Relaxed structures: Ti3MoAl2N2

In Ti3MoAl2N2, one N atom in 8 (next to 6 Ti) was replaced by B or O. All runs used one cell of 32 atoms, in which the atoms and the lattice relaxed.

Ti3MoAl2N2 (P3m1), relaxed in PBE (VASP):
{"group": "P3m1", "cell": {"a": 2.998, "c": 13.578}, "sites": [["Al", "1b", "1/3", "2/3", 0.2495], ["Al", "1c", "2/3", "1/3", 0.7516], ["Mo", "1b", "1/3", "2/3", 0.9118], ["N", "1a", 0, 0, 0.0021], ["N", "1a", 0, 0, 0.4999], ["Ti", "1b", "1/3", "2/3", 0.5862], ["Ti", "1c", "2/3", "1/3", 0.0848], ["Ti", "1c", "2/3", "1/3", 0.4141]]}

B substituting for N (next to 6 Ti) in Ti3MoAl2N2 (P3m1), 1 in 8, relaxed in PBE (VASP):
{"group": "P3m1", "cell": {"a": 6.042, "c": 13.565}, "sites": [["Al", "1b", "1/3", "2/3", 0.2463], ["Al", "1c", "2/3", "1/3", 0.753], ["Al", "3d", 0.1678, 0.3355, 0.7512], ["Al", "3d", 0.3362, 0.1681, 0.2474], ["B", "1a", 0, 0, 0.5003], ["Mo", "1c", "2/3", "1/3", 0.0866], ["Mo", "3d", 0.1665, 0.3331, 0.0877], ["N", "1a", 0, 0, 0.9982], ["N", "3d", 0.0002, 0.5001, 0.4998], ["N", "3d", 0.0004, 0.5002, 0.998], ["Ti", "1b", "1/3", "2/3", 0.5845], ["Ti", "1b", "1/3", "2/3", 0.9167], ["Ti", "1c", "2/3", "1/3", 0.4149], ["Ti", "3d", 0.1702, 0.3404, 0.4127], ["Ti", "3d", 0.333, 0.1665, 0.9163], ["Ti", "3d", 0.3413, 0.1707, 0.5867]]}

O substituting for N (next to 6 Ti) in Ti3MoAl2N2 (P3m1), 1 in 8, relaxed in PBE (VASP):
{"group": "P3m1", "cell": {"a": 5.988, "c": 13.589}, "sites": [["Al", "1b", "1/3", "2/3", 0.2482], ["Al", "1c", "2/3", "1/3", 0.7507], ["Al", "3d", 0.1667, 0.3334, 0.7505], ["Al", "3d", 0.3338, 0.1669, 0.2485], ["Mo", "1c", "2/3", "1/3", 0.0881], ["Mo", "3d", 0.1667, 0.3333, 0.0882], ["N", "1a", 0, 0, 0.9979], ["N", "3d", 0.0002, 0.5001, 0.5001], ["N", "3d", 0.5, 0, 0.9979], ["O", "1a", 0, 0, 0.5002], ["Ti", "1b", "1/3", "2/3", 0.5863], ["Ti", "1b", "1/3", "2/3", 0.915], ["Ti", "1c", "2/3", "1/3", 0.4139], ["Ti", "3d", 0.1694, 0.3389, 0.4121], ["Ti", "3d", 0.3334, 0.1667, 0.915], ["Ti", "3d", 0.338, 0.169, 0.5876]]}
